Crystal record: Cd8S2Te5Se (P1)

This crystal was modelled from Cd4SSe3 (Pmn21) by replacing 83.3% of the Se by Te in an ordered pattern.

The DFT code relaxed the cell in HSE06, with the DFT code's soft PAW datasets, plane waves to 420 eV, Gaussian smearing of 0.02 eV, and energies, forces and stresses corrected to twice the k-points along each axis by r2SCAN's change. A copy was also relaxed with r2SCAN.

Computing times, on virtual CPUs of a shared AMD EPYC server
Method | k-points | One run
HSE06 | 2×3×3 | 1.9 min on 4 CPUs
r2SCAN | 3×4×4 | 3.3 min on 2 CPUs
r2SCAN+SOC | 3×4×4 | 2.8 min on 8 CPUs
HISS | 2×3×3 | 2.2 min on 4 CPUs
One run is the wall time to compute the 16-atom cell from scratch, at fixed geometry with those k-points, plus any analysis of its bands, orbitals and charges, which differs between methods. Semilocal runs correct the energies, forces and stresses of HSE06 and HISS for a coarse k-mesh, and a single run's time leaves them out.

Spin-orbit coupling is left out of the properties listed below, though the crystal holds Te. The formation energy's elemental references include the S8 molecule. The HSE06 k-mesh is coarse, which can put its gap about 0.05 eV off.

The crystal is triclinic (P1). Its primitive cell in extended XYZ format, in Å:
16
Lattice="8.9588 -0.0058 0 -0.005 7.7546 -0.0011 0 -0.001 7.3253" pbc="T T T"
S 0.037 1.349 6.441
S 4.428 6.432 2.778
Te 0.037 6.527 2.773
Te 4.45 1.25 6.444
Te 2.215 5.143 6.427
Te 6.732 5.197 6.416
Te 6.703 2.552 2.777
Se 2.254 2.546 2.79
Cd 0.01 6.689 7.267
Cd 4.383 1.119 3.602
Cd 0.093 1.393 3.87
Cd 4.463 6.407 0.221
Cd 2.102 2.509 0.115
Cd 2.373 5.104 3.588
Cd 6.867 2.505 7.269
Cd 6.568 5.272 3.587

Band gap (eV): HSE06 gives 1.54, r2SCAN gives 1.16
Formation energy (eV/atom): HSE06 gives −0.652, r2SCAN gives −0.641
Volume per atom (Å³): HSE06 gives 31.81, r2SCAN gives 31.71
Harmonic-mean electron mass (m_e): r2SCAN gives 0.106

In HSE06 the gap is direct. PBEsol in a DFT program disagrees on the band gap, giving 0.64 eV. The hybrid HISS in a DFT program disagrees on the band gap, giving 1.95 eV.

At 0 K, HSE06 finds no imaginary vibration at the zone centre. Its HSE06 energy of mixing from Cd4SSe3 and Cd4STe3 in the Pmn21 structure is +3 meV/atom.